Relaxed structures: ZnAlGaSe4

One point defect at a time was put into ZnAlGaSe4: Al vacancy; Ga-on-Al antisite. The perfect cell has 35 atoms. Its lattice was held, and the atoms relaxed.

ZnAlGaSe4 (I-4), relaxed in r2SCAN+rVV10:
{"group": "I-4", "cell": {"a": 5.529, "c": 10.872}, "sites": [["Al", "2b", 0, 0, 0.5], ["Ga", "2d", 0, 0.5, 0.75], ["Se", "8g", 0.234, 0.257, 0.3681], ["Zn", "2a", 0, 0, 0]]}

A neutral Ga-on-Al antisite in ZnAlGaSe4 (I-4), 35-atom cell, relaxed in r2SCAN:
{"group": "I-4", "cell": {"a": 12.45, "c": 10.935}, "sites": [["Al", "8g", 0.1001, 0.7, 0.0002], ["Ga", "2b", 0, 0, 0.5], ["Ga", "2c", 0, 0.5, 0.25], ["Ga", "8g", 0.0995, 0.2, 0.7499], ["Se", "8g", 0.0451, 0.3545, 0.8693], ["Se", "8g", 0.0458, 0.8454, 0.1308], ["Se", "8g", 0.0546, 0.3455, 0.369], ["Se", "8g", 0.056, 0.8543, 0.6325], ["Se", "8g", 0.2456, 0.7539, 0.8694], ["Zn", "2a", 0, 0, 0], ["Zn", "8g", 0.0996, 0.7001, 0.5003]]}

A neutral Ga-on-Al antisite in ZnAlGaSe4 (I-4), 35-atom cell, relaxed in PBEsol:
{"group": "I-4", "cell": {"a": 12.308, "c": 10.88}, "sites": [["Al", "8g", 0.1002, 0.7, 0.0002], ["Ga", "2b", 0, 0, 0.5], ["Ga", "2c", 0, 0.5, 0.25], ["Ga", "8g", 0.0993, 0.2001, 0.7499], ["Se", "8g", 0.042, 0.845, 0.1331], ["Se", "8g", 0.0446, 0.3583, 0.8671], ["Se", "8g", 0.055, 0.3416, 0.3668], ["Se", "8g", 0.0598, 0.8548, 0.6344], ["Se", "8g", 0.2423, 0.2452, 0.133], ["Zn", "2a", 0, 0, 0], ["Zn", "8g", 0.0997, 0.7001, 0.5004]]}

A neutral Ga-on-Al antisite in ZnAlGaSe4 (I-4), 35-atom cell, relaxed in r2SCAN+rVV10:
{"group": "I-4", "cell": {"a": 12.363, "c": 10.872}, "sites": [["Al", "8g", 0.1001, 0.7, 0.0002], ["Ga", "2b", 0, 0, 0.5], ["Ga", "2c", 0, 0.5, 0.25], ["Ga", "8g", 0.0994, 0.2, 0.7499], ["Se", "8g", 0.0442, 0.8451, 0.1319], ["Se", "8g", 0.0448, 0.356, 0.8682], ["Se", "8g", 0.0549, 0.3439, 0.368], ["Se", "8g", 0.0576, 0.8547, 0.6334], ["Se", "8g", 0.2445, 0.2453, 0.1317], ["Zn", "2a", 0, 0, 0], ["Zn", "8g", 0.0996, 0.7001, 0.5003]]}
